Relaxed structures: V4C2Si

In V4C2Si, one Si atom in 6 was replaced by Ge or Sb. All runs used one cell of 42 atoms, in which the atoms and the lattice relaxed.

V4C2Si (Cmcm), relaxed in r2SCAN+D3(BJ):
{"group": "Cmcm", "cell": {"a": 3.023, "b": 9.677, "c": 10.236}, "sites": [["C", "8f", 0, 0.3643, 0.0609], ["Si", "4c", 0, 0.108, 0.25], ["V", "4a", 0, 0, 0], ["V", "4c", 0, 0.4183, 0.25], ["V", "8f", 0, 0.2636, 0.6082]]}

Ge substituting for Si in V4C2Si (Cmcm), 1 in 6, relaxed in r2SCAN:
{"group": "Amm2", "cell": {"a": 10.292, "b": 9.123, "c": 9.755}, "sites": [["C", "4c", 0.189, 0, 0.6981], ["C", "4c", 0.3113, 0, 0.969], ["C", "8f", 0.19, 0.1661, 0.1977], ["C", "8f", 0.3112, 0.1665, 0.4694], ["Ge", "2a", 0, 0, 0.4395], ["Si", "2b", 0.5, 0, 0.2257], ["Si", "4d", 0, 0.1675, 0.9421], ["Si", "4e", 0.5, 0.1669, 0.7251], ["V", "2a", 0, 0, 0.7542], ["V", "2b", 0.5, 0, 0.9144], ["V", "4c", 0.1426, 0, 0.0697], ["V", "4c", 0.2549, 0, 0.3318], ["V", "4c", 0.3581, 0, 0.5969], ["V", "4d", 0, 0.1685, 0.2473], ["V", "4e", 0.5, 0.1668, 0.4153], ["V", "8f", 0.1436, 0.1676, 0.5719], ["V", "8f", 0.2504, 0.1668, 0.8337], ["V", "8f", 0.3585, 0.1665, 0.0962]]}

Ge substituting for Si in V4C2Si (Cmcm), 1 in 6, relaxed in PBEsol:
{"group": "Amm2", "cell": {"a": 10.255, "b": 9.064, "c": 9.688}, "sites": [["C", "4c", 0.1891, 0, 0.6988], ["C", "4c", 0.3113, 0, 0.9684], ["C", "8f", 0.1901, 0.1661, 0.1983], ["C", "8f", 0.3111, 0.1665, 0.4689], ["Ge", "2a", 0, 0, 0.4401], ["Si", "2b", 0.5, 0, 0.2247], ["Si", "4d", 0, 0.1677, 0.943], ["Si", "4e", 0.5, 0.1669, 0.7243], ["V", "2a", 0, 0, 0.7542], ["V", "2b", 0.5, 0, 0.9143], ["V", "4c", 0.1429, 0, 0.07], ["V", "4c", 0.2541, 0, 0.3321], ["V", "4c", 0.3578, 0, 0.5965], ["V", "4d", 0, 0.1686, 0.2472], ["V", "4e", 0.5, 0.1667, 0.4153], ["V", "8f", 0.1439, 0.1674, 0.5723], ["V", "8f", 0.2505, 0.1669, 0.8337], ["V", "8f", 0.3581, 0.1665, 0.0958]]}

Ge substituting for Si in V4C2Si (Cmcm), 1 in 6, relaxed in r2SCAN+D3(BJ):
{"group": "Amm2", "cell": {"a": 10.245, "b": 9.082, "c": 9.698}, "sites": [["C", "4c", 0.189, 0, 0.6982], ["C", "4c", 0.3113, 0, 0.9689], ["C", "8f", 0.19, 0.1662, 0.1979], ["C", "8f", 0.3111, 0.1665, 0.4693], ["Ge", "2a", 0, 0, 0.4393], ["Si", "2b", 0.5, 0, 0.2257], ["Si", "4d", 0, 0.1674, 0.942], ["Si", "4e", 0.5, 0.1668, 0.7252], ["V", "2a", 0, 0, 0.7542], ["V", "2b", 0.5, 0, 0.9143], ["V", "4c", 0.1423, 0, 0.0694], ["V", "4c", 0.2548, 0, 0.3318], ["V", "4c", 0.3584, 0, 0.5971], ["V", "4d", 0, 0.1686, 0.2476], ["V", "4e", 0.5, 0.1668, 0.4151], ["V", "8f", 0.1433, 0.1676, 0.5715], ["V", "8f", 0.2504, 0.1668, 0.8337], ["V", "8f", 0.3587, 0.1665, 0.0965]]}

Sb substituting for Si in V4C2Si (Cmcm), 1 in 6, relaxed in r2SCAN:
{"group": "Amm2", "cell": {"a": 10.365, "b": 9.132, "c": 9.833}, "sites": [["C", "4c", 0.1899, 0, 0.7015], ["C", "4c", 0.3131, 0, 0.969], ["C", "8f", 0.1937, 0.1641, 0.1984], ["C", "8f", 0.3128, 0.1661, 0.4704], ["Sb", "2a", 0, 0, 0.4316], ["Si", "2b", 0.5, 0, 0.2268], ["Si", "4d", 0, 0.1709, 0.9437], ["Si", "4e", 0.5, 0.1678, 0.7258], ["V", "2a", 0, 0, 0.7595], ["V", "2b", 0.5, 0, 0.913], ["V", "4c", 0.1447, 0, 0.0681], ["V", "4c", 0.2636, 0, 0.3299], ["V", "4c", 0.3598, 0, 0.5983], ["V", "4d", 0, 0.1759, 0.2297], ["V", "4e", 0.5, 0.1665, 0.4161], ["V", "8f", 0.1487, 0.1684, 0.5773], ["V", "8f", 0.2527, 0.168, 0.8345], ["V", "8f", 0.3602, 0.166, 0.0956]]}

Sb substituting for Si in V4C2Si (Cmcm), 1 in 6, relaxed in PBEsol:
{"group": "Amm2", "cell": {"a": 10.326, "b": 9.07, "c": 9.765}, "sites": [["C", "4c", 0.19, 0, 0.7022], ["C", "4c", 0.3129, 0, 0.9684], ["C", "8f", 0.1935, 0.1641, 0.1988], ["C", "8f", 0.3127, 0.1659, 0.4701], ["Sb", "2a", 0, 0, 0.4314], ["Si", "2b", 0.5, 0, 0.226], ["Si", "4d", 0, 0.1713, 0.9442], ["Si", "4e", 0.5, 0.1681, 0.725], ["V", "2a", 0, 0, 0.7594], ["V", "2b", 0.5, 0, 0.9127], ["V", "4c", 0.1449, 0, 0.0684], ["V", "4c", 0.2628, 0, 0.3305], ["V", "4c", 0.3594, 0, 0.5984], ["V", "4d", 0, 0.1763, 0.23], ["V", "4e", 0.5, 0.1663, 0.4164], ["V", "8f", 0.1488, 0.168, 0.5773], ["V", "8f", 0.2527, 0.1684, 0.8345], ["V", "8f", 0.3598, 0.1659, 0.0953]]}

Sb substituting for Si in V4C2Si (Cmcm), 1 in 6, relaxed in r2SCAN+D3(BJ):
{"group": "Amm2", "cell": {"a": 10.316, "b": 9.088, "c": 9.776}, "sites": [["C", "4c", 0.1899, 0, 0.7015], ["C", "4c", 0.313, 0, 0.9688], ["C", "8f", 0.1936, 0.1641, 0.1984], ["C", "8f", 0.3127, 0.1661, 0.4703], ["Sb", "2a", 0, 0, 0.4315], ["Si", "2b", 0.5, 0, 0.2269], ["Si", "4d", 0, 0.1709, 0.9434], ["Si", "4e", 0.5, 0.1679, 0.7259], ["V", "2a", 0, 0, 0.7594], ["V", "2b", 0.5, 0, 0.9127], ["V", "4c", 0.1443, 0, 0.0677], ["V", "4c", 0.2633, 0, 0.33], ["V", "4c", 0.36, 0, 0.5987], ["V", "4d", 0, 0.176, 0.2303], ["V", "4e", 0.5, 0.1665, 0.4162], ["V", "8f", 0.1483, 0.1684, 0.5768], ["V", "8f", 0.2527, 0.168, 0.8345], ["V", "8f", 0.3604, 0.1659, 0.0959]]}
